Relaxed structures: BaNi2SnSb

The amount of Mg in BaNi2SnSb was varied, by putting it in place of one Sn atom in cells of 50 and 20 atoms. In each cell the atoms and the lattice relaxed.

BaNi2SnSb (P4/nmm), relaxed in r2SCAN+SOC (our DFT code):
{"group": "P4/nmm", "origin": 2, "cell": {"a": 4.551, "c": 10.557}, "sites": [["Ba", "2c", 0.25, 0.25, 0.7577], ["Ni", "2a", 0.25, 0.75, 0], ["Ni", "2c", 0.25, 0.25, 0.3732], ["Sb", "2c", 0.25, 0.25, 0.119], ["Sn", "2b", 0.25, 0.75, 0.5]]}

BaNi2SnSb (P4/nmm), relaxed in HSE12 (our DFT code):
{"group": "P4/nmm", "origin": 2, "cell": {"a": 4.535, "c": 10.532}, "sites": [["Ba", "2c", 0.25, 0.25, 0.7579], ["Ni", "2a", 0.25, 0.75, 0], ["Ni", "2c", 0.25, 0.25, 0.3743], ["Sb", "2c", 0.25, 0.25, 0.1135], ["Sn", "2b", 0.25, 0.75, 0.5]]}

BaNi2SnSb (P4/nmm), relaxed in HSE06 (our DFT code):
{"group": "P4/nmm", "origin": 2, "cell": {"a": 4.541, "c": 10.528}, "sites": [["Ba", "2c", 0.25, 0.25, 0.7583], ["Ni", "2a", 0.25, 0.75, 0], ["Ni", "2c", 0.25, 0.25, 0.3735], ["Sb", "2c", 0.25, 0.25, 0.1156], ["Sn", "2b", 0.25, 0.75, 0.5]]}

BaNi2SnSb (P4/nmm), relaxed in rev-vdW-DF2 (CP2K):
{"group": "P4/nmm", "origin": 2, "cell": {"a": 4.616, "c": 10.614}, "sites": [["Ba", "2c", 0.25, 0.25, 0.7601], ["Ni", "2a", 0.25, 0.75, 0], ["Ni", "2c", 0.25, 0.25, 0.3714], ["Sb", "2c", 0.25, 0.25, 0.1199], ["Sn", "2b", 0.25, 0.75, 0.5]]}

Mg substituting for Sn in BaNi2SnSb (P4/nmm), 10% Mg, relaxed in r2SCAN (our DFT code):
{"group": "P-4", "cell": {"a": 10.171, "c": 10.566}, "sites": [["Ba", "2g", 0, 0.5, 0.7562], ["Ba", "4h", 0.1003, 0.2011, 0.2408], ["Ba", "4h", 0.2997, 0.6009, 0.2422], ["Mg", "1b", 0, 0, 0.5], ["Ni", "1a", 0, 0, 0], ["Ni", "1c", 0.5, 0.5, 0], ["Ni", "2g", 0, 0.5, 0.3744], ["Ni", "4h", 0.1009, 0.6993, 0], ["Ni", "4h", 0.103, 0.2072, 0.6316], ["Ni", "4h", 0.2004, 0.4004, 0.0001], ["Ni", "4h", 0.2996, 0.6011, 0.6261], ["Sb", "2g", 0, 0.5, 0.1192], ["Sb", "4h", 0.0994, 0.1999, 0.8814], ["Sb", "4h", 0.3006, 0.6, 0.8806], ["Sn", "1d", 0.5, 0.5, 0.5], ["Sn", "4h", 0.0983, 0.7074, 0.4998], ["Sn", "4h", 0.2004, 0.4035, 0.4978]]}

Mg substituting for Sn in BaNi2SnSb (P4/nmm), 10% Mg, relaxed in PBEsol (our DFT code):
{"group": "P-4", "cell": {"a": 10.071, "c": 10.409}, "sites": [["Ba", "2g", 0, 0.5, 0.7567], ["Ba", "4h", 0.1001, 0.2004, 0.2403], ["Ba", "4h", 0.2998, 0.6013, 0.2418], ["Mg", "1b", 0, 0, 0.5], ["Ni", "1a", 0, 0, 0], ["Ni", "1c", 0.5, 0.5, 0], ["Ni", "2g", 0, 0.5, 0.3725], ["Ni", "4h", 0.1009, 0.6985, 0.0001], ["Ni", "4h", 0.1031, 0.2072, 0.633], ["Ni", "4h", 0.2002, 0.4014, 0.0004], ["Ni", "4h", 0.2994, 0.6011, 0.6279], ["Sb", "2g", 0, 0.5, 0.1214], ["Sb", "4h", 0.0997, 0.2003, 0.8812], ["Sb", "4h", 0.3009, 0.6003, 0.879], ["Sn", "1d", 0.5, 0.5, 0.5], ["Sn", "4h", 0.0983, 0.7067, 0.4997], ["Sn", "4h", 0.2003, 0.4034, 0.4976]]}

Mg substituting for Sn in BaNi2SnSb (P4/nmm), 10% Mg, relaxed in r2SCAN+SOC (our DFT code):
{"group": "P-4", "cell": {"a": 10.17, "c": 10.56}, "sites": [["Ba", "2g", 0, 0.5, 0.756], ["Ba", "4h", 0.1003, 0.201, 0.2408], ["Ba", "4h", 0.2996, 0.6009, 0.2424], ["Mg", "1b", 0, 0, 0.5], ["Ni", "1a", 0, 0, 0], ["Ni", "1c", 0.5, 0.5, 0], ["Ni", "2g", 0, 0.5, 0.3746], ["Ni", "4h", 0.1011, 0.6991, 0], ["Ni", "4h", 0.1029, 0.2071, 0.6316], ["Ni", "4h", 0.2005, 0.4007, 0.0001], ["Ni", "4h", 0.2995, 0.601, 0.6259], ["Sb", "2g", 0, 0.5, 0.1194], ["Sb", "4h", 0.0994, 0.2, 0.8815], ["Sb", "4h", 0.3007, 0.6, 0.8804], ["Sn", "1d", 0.5, 0.5, 0.5], ["Sn", "4h", 0.0982, 0.7075, 0.4998], ["Sn", "4h", 0.2004, 0.4034, 0.4978]]}

Mg substituting for Sn in BaNi2SnSb (P4/nmm), 10% Mg, relaxed in HSE12 (our DFT code):
{"group": "P-4", "cell": {"a": 10.144, "c": 10.505}, "sites": [["Ba", "2g", 0, 0.5, 0.7559], ["Ba", "4h", 0.1003, 0.2024, 0.2411], ["Ba", "4h", 0.2986, 0.6001, 0.2417], ["Mg", "1b", 0, 0, 0.5], ["Ni", "1a", 0, 0, 0], ["Ni", "1c", 0.5, 0.5, 0], ["Ni", "2g", 0, 0.5, 0.375], ["Ni", "4h", 0.1023, 0.2069, 0.6316], ["Ni", "4h", 0.1024, 0.7015, 0.9996], ["Ni", "4h", 0.2018, 0.3972, 0.9991], ["Ni", "4h", 0.2998, 0.5998, 0.6261], ["Sb", "2g", 0, 0.5, 0.1108], ["Sb", "4h", 0.0983, 0.1992, 0.8851], ["Sb", "4h", 0.3004, 0.5984, 0.8856], ["Sn", "1d", 0.5, 0.5, 0.5], ["Sn", "4h", 0.0992, 0.7057, 0.4996], ["Sn", "4h", 0.201, 0.4029, 0.4977]]}

Mg substituting for Sn in BaNi2SnSb (P4/nmm), 10% Mg, relaxed in HSE06 (our DFT code):
{"group": "P-4", "cell": {"a": 10.155, "c": 10.514}, "sites": [["Ba", "2g", 0, 0.5, 0.7565], ["Ba", "4h", 0.1002, 0.2019, 0.2407], ["Ba", "4h", 0.299, 0.6005, 0.2417], ["Mg", "1b", 0, 0, 0.5], ["Ni", "1a", 0, 0, 0], ["Ni", "1c", 0.5, 0.5, 0], ["Ni", "2g", 0, 0.5, 0.374], ["Ni", "4h", 0.1022, 0.7007, 0.9998], ["Ni", "4h", 0.1025, 0.207, 0.6317], ["Ni", "4h", 0.2017, 0.3986, 0.9995], ["Ni", "4h", 0.2998, 0.6001, 0.6264], ["Sb", "2g", 0, 0.5, 0.1136], ["Sb", "4h", 0.0986, 0.1996, 0.8842], ["Sb", "4h", 0.3006, 0.5991, 0.8839], ["Sn", "1d", 0.5, 0.5, 0.5], ["Sn", "4h", 0.099, 0.7059, 0.4997], ["Sn", "4h", 0.2007, 0.4032, 0.4976]]}

Mg substituting for Sn in BaNi2SnSb (P4/nmm), 10% Mg, relaxed in rev-vdW-DF2 (CP2K):
{"group": "P-4", "cell": {"a": 10.314, "c": 10.606}, "sites": [["Ba", "2g", 0, 0.5, 0.7576], ["Ba", "4h", 0.0999, 0.2018, 0.2383], ["Ba", "4h", 0.2989, 0.6015, 0.2402], ["Mg", "1b", 0, 0, 0.5], ["Ni", "1a", 0, 0, 0], ["Ni", "1c", 0.5, 0.5, 0], ["Ni", "2g", 0, 0.5, 0.371], ["Ni", "4h", 0.1011, 0.2075, 0.6304], ["Ni", "4h", 0.1048, 0.6998, 0.9992], ["Ni", "4h", 0.2009, 0.3997, 0.9969], ["Ni", "4h", 0.3004, 0.5989, 0.6258], ["Sb", "2g", 0, 0.5, 0.1175], ["Sb", "4h", 0.0978, 0.2001, 0.88], ["Sb", "4h", 0.3019, 0.5997, 0.8784], ["Sn", "1d", 0.5, 0.5, 0.5], ["Sn", "4h", 0.099, 0.7077, 0.4992], ["Sn", "4h", 0.1999, 0.4034, 0.4965]]}

Mg substituting for Sn in BaNi2SnSb (P4/nmm), 25% Mg, relaxed in r2SCAN (our DFT code):
{"group": "I-42m", "cell": {"a": 6.445, "c": 21.021}, "sites": [["Ba", "8i", 0.2496, 0.2496, 0.1293], ["Mg", "2a", 0, 0, 0], ["Ni", "4d", 0, 0.5, 0.25], ["Ni", "4e", 0, 0, 0.2507], ["Ni", "8i", 0.2429, 0.2429, 0.4349], ["Sb", "8i", 0.2493, 0.2493, 0.8098], ["Sn", "2b", 0, 0, 0.5], ["Sn", "4c", 0, 0.5, 0]]}

Mg substituting for Sn in BaNi2SnSb (P4/nmm), 25% Mg, relaxed in PBEsol (our DFT code):
{"group": "I-42m", "cell": {"a": 6.379, "c": 20.73}, "sites": [["Ba", "8i", 0.2498, 0.2498, 0.1294], ["Mg", "2a", 0, 0, 0], ["Ni", "4d", 0, 0.5, 0.25], ["Ni", "4e", 0, 0, 0.2508], ["Ni", "8i", 0.2434, 0.2434, 0.4344], ["Sb", "8i", 0.2491, 0.2491, 0.8103], ["Sn", "2b", 0, 0, 0.5], ["Sn", "4c", 0, 0.5, 0]]}

Mg substituting for Sn in BaNi2SnSb (P4/nmm), 25% Mg, relaxed in r2SCAN+SOC (our DFT code):
{"group": "I-42m", "cell": {"a": 6.446, "c": 20.995}, "sites": [["Ba", "8i", 0.2497, 0.2497, 0.1293], ["Mg", "2a", 0, 0, 0], ["Ni", "4d", 0, 0.5, 0.25], ["Ni", "4e", 0, 0, 0.2509], ["Ni", "8i", 0.2429, 0.2429, 0.4349], ["Sb", "8i", 0.2492, 0.2492, 0.8098], ["Sn", "2b", 0, 0, 0.5], ["Sn", "4c", 0, 0.5, 0]]}

Mg substituting for Sn in BaNi2SnSb (P4/nmm), 25% Mg, relaxed in HSE12 (our DFT code):
{"group": "I-42m", "cell": {"a": 6.458, "c": 20.7}, "sites": [["Ba", "8i", 0.2497, 0.2497, 0.1294], ["Mg", "2a", 0, 0, 0], ["Ni", "4d", 0, 0.5, 0.25], ["Ni", "4e", 0, 0, 0.2514], ["Ni", "8i", 0.243, 0.243, 0.4349], ["Sb", "8i", 0.2488, 0.2488, 0.8072], ["Sn", "2b", 0, 0, 0.5], ["Sn", "4c", 0, 0.5, 0]]}

Mg substituting for Sn in BaNi2SnSb (P4/nmm), 25% Mg, relaxed in HSE06 (our DFT code):
{"group": "I-42m", "cell": {"a": 6.462, "c": 20.751}, "sites": [["Ba", "8i", 0.2496, 0.2496, 0.1296], ["Mg", "2a", 0, 0, 0], ["Ni", "4d", 0, 0.5, 0.25], ["Ni", "4e", 0, 0, 0.2512], ["Ni", "8i", 0.2431, 0.2431, 0.4349], ["Sb", "8i", 0.249, 0.249, 0.808], ["Sn", "2b", 0, 0, 0.5], ["Sn", "4c", 0, 0.5, 0]]}
